Relaxed structures: MnGa4

In MnGa4, one Ga atom in 24 was replaced by Al, Si or Hg. All runs used one cell of 30 atoms, in which the atoms and the lattice relaxed.

MnGa4 (R-3m), spin-polarized, relaxed in HSE06:
{"group": "R-3m", "cell": {"a": 7.998, "c": 4.899}, "sites": [["Ga", "3b", 0, 0, 0.5], ["Ga", "9d", 0, 0.5, 0.5], ["Mn", "3a", 0, 0, 0]]}

Al substituting for Ga in MnGa4 (R-3m), 1 in 24, spin-polarized, relaxed in PBEsol:
{"group": "P-3m1", "cell": {"a": 7.801, "c": 9.563}, "sites": [["Al", "1a", 0, 0, 0], ["Ga", "1b", 0, 0, 0.5], ["Ga", "2d", "1/3", "2/3", 0.1667], ["Ga", "2d", "1/3", "2/3", 0.6669], ["Ga", "3e", 0, 0.5, 0], ["Ga", "3f", 0, 0.5, 0.5], ["Ga", "6i", 0.1665, 0.3331, 0.833], ["Ga", "6i", 0.1667, 0.3334, 0.3339], ["Mn", "2c", 0, 0, 0.2509], ["Mn", "2d", "1/3", "2/3", 0.4167], ["Mn", "2d", "1/3", "2/3", 0.9167]]}

Al substituting for Ga in MnGa4 (R-3m), 1 in 24, spin-polarized, relaxed in HSE06:
{"group": "P-3m1", "cell": {"a": 7.995, "c": 9.814}, "sites": [["Al", "1a", 0, 0, 0], ["Ga", "1b", 0, 0, 0.5], ["Ga", "2d", "1/3", "2/3", 0.167], ["Ga", "2d", "1/3", "2/3", 0.6672], ["Ga", "3e", 0, 0.5, 0], ["Ga", "3f", 0, 0.5, 0.5], ["Ga", "6i", 0.1662, 0.3325, 0.8337], ["Ga", "6i", 0.1666, 0.3332, 0.334], ["Mn", "2c", 0, 0, 0.2509], ["Mn", "2d", "1/3", "2/3", 0.4169], ["Mn", "2d", "1/3", "2/3", 0.9168]]}

Si substituting for Ga in MnGa4 (R-3m), 1 in 24, spin-polarized, relaxed in PBEsol:
{"group": "P-3m1", "cell": {"a": 7.814, "c": 9.479}, "sites": [["Ga", "1b", 0, 0, 0.5], ["Ga", "2d", "1/3", "2/3", 0.1684], ["Ga", "2d", "1/3", "2/3", 0.6685], ["Ga", "3e", 0, 0.5, 0], ["Ga", "3f", 0, 0.5, 0.5], ["Ga", "6i", 0.166, 0.332, 0.3335], ["Ga", "6i", 0.1665, 0.333, 0.8379], ["Mn", "2c", 0, 0, 0.2427], ["Mn", "2d", "1/3", "2/3", 0.4183], ["Mn", "2d", "1/3", "2/3", 0.9188], ["Si", "1a", 0, 0, 0]]}

Si substituting for Ga in MnGa4 (R-3m), 1 in 24, spin-polarized, relaxed in HSE06:
{"group": "P-3m1", "cell": {"a": 8.0, "c": 9.698}, "sites": [["Ga", "1b", 0, 0, 0.5], ["Ga", "2d", "1/3", "2/3", 0.168], ["Ga", "2d", "1/3", "2/3", 0.6685], ["Ga", "3e", 0, 0.5, 0], ["Ga", "3f", 0, 0.5, 0.5], ["Ga", "6i", 0.166, 0.3321, 0.3336], ["Ga", "6i", 0.1661, 0.3322, 0.8391], ["Mn", "2c", 0, 0, 0.243], ["Mn", "2d", "1/3", "2/3", 0.4178], ["Mn", "2d", "1/3", "2/3", 0.9184], ["Si", "1a", 0, 0, 0]]}

Hg substituting for Ga in MnGa4 (R-3m), 1 in 24, spin-polarized, relaxed in PBEsol:
{"group": "P-3m1", "cell": {"a": 7.782, "c": 9.727}, "sites": [["Ga", "1b", 0, 0, 0.5], ["Ga", "2d", "1/3", "2/3", 0.1651], ["Ga", "2d", "1/3", "2/3", 0.6644], ["Ga", "3e", 0, 0.5, 0], ["Ga", "3f", 0, 0.5, 0.5], ["Ga", "6i", 0.1668, 0.3336, 0.8273], ["Ga", "6i", 0.1674, 0.3349, 0.3342], ["Hg", "1a", 0, 0, 0], ["Mn", "2c", 0, 0, 0.262], ["Mn", "2d", "1/3", "2/3", 0.4158], ["Mn", "2d", "1/3", "2/3", 0.9139]]}
